Relaxed structures: CuO

Films of CuO with (101) faces were cut to different thicknesses. Each has the bulk's composition, and bare surfaces. The in-plane lattice was held at the bulk's, and all atoms relaxed.

The (101) surface of CuO (P42/mmc), 5.1 Å film, relaxed in PBE (VASP):
8
Lattice="5.9455 0 0 0 2.9522 0 0 0 16.8438" pbc="T T F"
O 0.402 1.476 6.635
Cu 1.558 0 6.992
Cu 4.625 1.476 7.269
O 2.759 1.476 7.387
O 4.734 1.476 9.457
Cu 2.868 1.476 9.575
Cu 5.935 0 9.852
O 1.146 1.476 10.209

The (101) surface of CuO (P42/mmc), 5.1 Å film, relaxed in PBEsol (SIESTA):
8
Lattice="5.8913 0 0 0 2.8965 0 0 0 16.8438" pbc="T T F"
O 0.438 1.448 6.648
Cu 1.581 0 7.038
Cu 4.652 1.448 7.346
O 2.782 1.448 7.426
O 4.643 1.448 9.418
Cu 2.773 1.448 9.498
Cu 5.844 0 9.805
O 1.095 1.448 10.196

The (101) surface of CuO (P42/mmc), 7.7 Å film, relaxed in PBE (VASP):
12
Lattice="5.9455 0 0 0 2.9522 0 0 0 19.4064" pbc="T T F"
O 0.436 1.476 6.611
Cu 1.563 0 7.079
Cu 4.627 1.476 7.175
O 2.767 1.476 7.609
O 4.836 1.476 9.243
Cu 0.041 0 9.703
Cu 3.014 1.476 9.703
O 1.191 1.476 10.163
O 3.26 1.476 11.797
Cu 1.401 1.476 12.232
Cu 4.465 0 12.328
O 5.591 1.476 12.795

The (101) surface of CuO (P42/mmc), 7.7 Å film, relaxed in PBEsol (SIESTA):
12
Lattice="5.8913 0 0 0 2.8965 0 0 0 19.4064" pbc="T T F"
O 0.415 1.448 6.661
Cu 1.522 0 7.176
Cu 4.571 1.448 7.232
O 2.724 1.448 7.696
O 4.792 1.448 9.245
Cu 0.041 0 9.703
Cu 2.986 1.448 9.703
O 1.181 1.448 10.161
O 3.248 1.448 11.71
Cu 4.451 0 12.23
Cu 1.402 1.448 12.174
O 5.558 1.448 12.746

The (101) surface of CuO (P42/mmc), 10.3 Å film, relaxed in PBE (VASP):
16
Lattice="5.9455 0 0 0 2.9522 0 0 0 21.9689" pbc="T T F"
O 0.429 1.476 6.613
Cu 1.541 0 7.106
Cu 4.62 1.476 7.187
O 2.755 1.476 7.649
O 4.895 1.476 9.232
Cu 3.032 1.476 9.66
Cu 0.066 0 9.788
O 1.221 1.476 10.326
O 3.341 1.476 11.643
Cu 4.495 0 12.181
Cu 1.529 1.476 12.309
O 5.612 1.476 12.736
O 1.806 1.476 14.32
Cu 5.887 1.476 14.782
Cu 3.02 0 14.863
O 4.133 1.476 15.356

The (101) surface of CuO (P42/mmc), 10.3 Å film, relaxed in PBEsol (SIESTA):
16
Lattice="5.8913 0 0 0 2.8965 0 0 0 21.9689" pbc="T T F"
O 0.388 1.448 6.676
Cu 1.486 0 7.207
Cu 4.547 1.448 7.257
O 2.696 1.448 7.724
O 4.834 1.448 9.255
Cu 2.992 1.448 9.683
Cu 0.057 0 9.806
O 1.202 1.448 10.346
O 3.318 1.448 11.623
Cu 4.462 0 12.163
Cu 1.528 1.448 12.286
O 5.577 1.448 12.714
O 1.824 1.448 14.245
Cu 5.865 1.448 14.712
Cu 3.034 0 14.762
O 4.132 1.448 15.293
